Computed properties of CsLuTe2 (P63/mmc)

The starting structure is a calculated one from the Alexandria database (agm002244376).

We optimised the atoms and lattice with plane-wave HSE06 in our DFT code, keeping the symmetry. For comparison we relaxed it with r2SCAN (our DFT code), r2SCAN+SOC (our DFT code) and the hybrid CAM-B3LYP+SOC (our DFT code).

Computing times, on virtual CPUs of a shared AMD EPYC server
Method | k-points | One run
HSE06 (our DFT code) | 7×7×2 | 40 s on 6 CPUs
r2SCAN (our DFT code) | 7×7×2 | 52 s on 1 CPU
r2SCAN+SOC (our DFT code) | 7×7×2 | 58 s on 2 CPUs
CAM-B3LYP+SOC (our DFT code) | 4×4×1 | 3.1 min on 4 CPUs
One run is the wall time to compute the 8-atom cell from scratch, at fixed geometry with those k-points, plus any analysis of its bands, orbitals and charges, which differs between methods. Semilocal runs correct the energies, forces and stresses of CAM-B3LYP+SOC (our DFT code) for a coarse k-mesh, and a single run's time leaves them out.

CAM-B3LYP is a long-range-corrected hybrid that was made for molecules, and leaves out a solid's screening. CAM-B3LYP typically makes a semiconductor's gap 2.5 eV too wide.

The crystal is hexagonal (P63/mmc). Its primitive cell in POSCAR format:
CsLuTe2
1.0
4.4744 0 0
-2.2372 3.8749 0
0 0 17.724
Te Cs Lu
4 2 2
Direct
0.3333 0.6667 0.5936
0.6667 0.3333 0.4064
0.6667 0.3333 0.0936
0.3333 0.6667 0.9064
0.3333 0.6667 0.25
0.6667 0.3333 0.75
0 0 0
0 0 0.5

Cs has 6 Te at 3.79 Å; Lu has 6 Te at 3.07 Å.

Property | HSE06 | r2SCAN | r2SCAN+SOC | CAM-B3LYP+SOC
Band gap (eV) | 2.08 | 1.70 | 1.40 | 4.35
Formation energy (eV/atom) | −1.544 | −1.581 | −1.571 | n/a
Volume per atom (Å³) | 38.41 | 38.27 | 38.22 | 39.28
Bulk modulus (GPa) | 29 | 30 | n/a | 29
Harmonic-mean electron mass (m_e) | n/a | 0.440 | 0.439 | n/a
Harmonic-mean hole mass (m_e) | n/a | 0.41 | 0.36 | n/a
Shear modulus (GPa) | 17 | 18 | n/a | 18
Debye temperature from elasticity (K) | 165 | 170 | n/a | 168
Highest TO phonon at Γ (cm⁻¹) | n/a | n/a | n/a | 158

In HSE06 the gap is indirect. LDA in the program VASP disagrees on the volume per atom, giving 35.26 Å³.

At 0 K, PBEsol in our DFT code finds no imaginary vibration at the zone centre, though BEEF-vdW in the program VASP finds a vibration that is very soft or unstable.